Relaxed structures: Mn3TeO6

Biaxial strain was applied to Mn3TeO6 in the (0001) plane. Positive strain is tensile. The atoms and the rest of the lattice relaxed, so that the only stress is the imposed one.

Mn3TeO6 (R-3), spin-polarized, not the ground state, relaxed in PBE (VASP):
{"group": "R-3", "cell": {"a": 8.939, "c": 10.848}, "sites": [["Mn", "18f", 0.0372, 0.2621, 0.2153], ["O", "18f", 0.0278, 0.1852, 0.8868], ["O", "18f", 0.0363, 0.2013, 0.4025], ["Te", "3a", 0, 0, 0], ["Te", "3b", 0, 0, 0.5]]}

Mn3TeO6 (R-3), -2% biaxial strain in the (0001) plane, spin-polarized, not the ground state, relaxed in PBE (VASP):
{"group": "R-3", "cell": {"a": 8.76, "c": 11.085}, "sites": [["Mn", "18f", 0.0377, 0.7795, 0.2179], ["O", "18f", 0.0283, 0.8413, 0.8882], ["O", "18f", 0.0335, 0.8315, 0.403], ["Te", "3a", 0, 0, 0], ["Te", "3b", 0, 0, 0.5]]}

Mn3TeO6 (R-3), -1% biaxial strain in the (0001) plane, spin-polarized, not the ground state, relaxed in PBE (VASP):
{"group": "R-3", "cell": {"a": 8.849, "c": 10.965}, "sites": [["Mn", "18f", 0.0374, 0.7771, 0.2165], ["O", "18f", 0.028, 0.8419, 0.8875], ["O", "18f", 0.0348, 0.8333, 0.4027], ["Te", "3a", 0, 0, 0], ["Te", "3b", 0, 0, 0.5]]}

Mn3TeO6 (R-3), +1% biaxial strain in the (0001) plane, spin-polarized, not the ground state, relaxed in PBE (VASP):
{"group": "R-3", "cell": {"a": 9.028, "c": 10.73}, "sites": [["Mn", "18f", 0.0368, 0.2637, 0.2141], ["O", "18f", 0.0276, 0.1843, 0.8862], ["O", "18f", 0.0376, 0.201, 0.4023], ["Te", "3a", 0, 0, 0], ["Te", "3b", 0, 0, 0.5]]}

Mn3TeO6 (R-3), +2% biaxial strain in the (0001) plane, spin-polarized, not the ground state, relaxed in PBE (VASP):
{"group": "R-3", "cell": {"a": 9.118, "c": 10.616}, "sites": [["Mn", "18f", 0.0365, 0.2651, 0.2128], ["O", "18f", 0.0277, 0.1836, 0.8856], ["O", "18f", 0.0389, 0.2008, 0.402], ["Te", "3a", 0, 0, 0], ["Te", "3b", 0, 0, 0.5]]}

Mn3TeO6 (R-3), +2% biaxial strain in the (0001) plane, other dimensions held, spin-polarized, not the ground state, relaxed in PBE (VASP):
{"group": "R-3", "cell": {"a": 9.118, "c": 10.848}, "sites": [["Mn", "18f", 0.0352, 0.2611, 0.2162], ["O", "18f", 0.0305, 0.1846, 0.8867], ["O", "18f", 0.0454, 0.2017, 0.4024], ["Te", "3a", 0, 0, 0], ["Te", "3b", 0, 0, 0.5]]}
